Crystal record: LaGdO3 (P2/c)

This crystal was built from La2O3 (C2/m) by making a 2 + 2 superlattice of La and Lu (11-20) planes, then replacing Lu by Gd.

Method
We optimised the atoms and lattice with plane-wave PBEsol in our DFT code, keeping the symmetry. We then ran the hybrid HSE06 (our DFT code) on the result. For comparison we relaxed it with the machine-learned potential SevenNet-0.

Computing times, on virtual CPUs of a shared AMD EPYC server
Method | k-points | One run
PBEsol (our DFT code) | 4×3×3 | 2.1 min on 1 CPU
r2SCAN (VASP) | 4×3×3 | not given
TASK (VASP) | 4×3×3 | not given
HISS (our DFT code) | 3×3×3 | 5.7 min on 4 CPUs
HSE06 (our DFT code) | 3×3×3 | 3.9 min on 4 CPUs
SevenNet-0 | n/a | under 1 s on 1 CPU
One run is the wall time to compute the 20-atom cell from scratch, at fixed geometry with those k-points, plus any analysis of its bands, orbitals and charges, which differs between methods. Semilocal runs correct the energies, forces and stresses of HISS (our DFT code) and HSE06 (our DFT code) for a coarse k-mesh, and a single run's time leaves them out.

PBEsol: Without U the 4f levels lie too near the Fermi level. HSE06: An open 4f shell can settle in one of several states, which need not be the lowest. The HSE06 k-mesh is coarse, which can put its gap about 0.05 eV off. Bulk LaGdO3 was computed with parallel spins. At its relaxed geometry under PBEsol, the lower of two antiparallel starts ends within 15 meV per magnetic atom, so the true order is left open.

Properties
Property | Method and value
Band gap (eV) | PBEsol gives 3.20, HSE06 gives 5.30
Formation energy (eV/atom) | PBEsol gives −3.486, SevenNet-0 gives −3.465
Spin moment per atom (μB) | PBEsol gives 1.40, HSE06 gives 1.40
Volume per atom (Å³) | PBEsol gives 14.88, SevenNet-0 gives 15.51

In PBEsol the valence edge is mainly O p; the conduction edge is mainly Gd f.

Experiment
A sample of this composition has been made, with a cell that fits C2/m (Pavunny et al., 2014).

Stability
At 0 K, PBEsol finds no imaginary vibration at the zone centre.

Structure
data_LaGdO3
_symmetry_space_group_name_H-M 'P2/c'
_symmetry_Int_Tables_number 13
_cell_length_a 5.923
_cell_length_b 7.594
_cell_length_c 6.616
_cell_angle_alpha 90
_cell_angle_beta 90.53
_cell_angle_gamma 90
loop_
_atom_site_label
_atom_site_fract_x
_atom_site_fract_y
_atom_site_fract_z
O1 0 0.1086 0.25
O2 0 0.6465 0.25
O3 0.3596 0.1183 0.5871
O4 0.3472 0.3685 0.0789
Gd1 0.2492 0.12 0.9095
La1 0.2429 0.3684 0.4192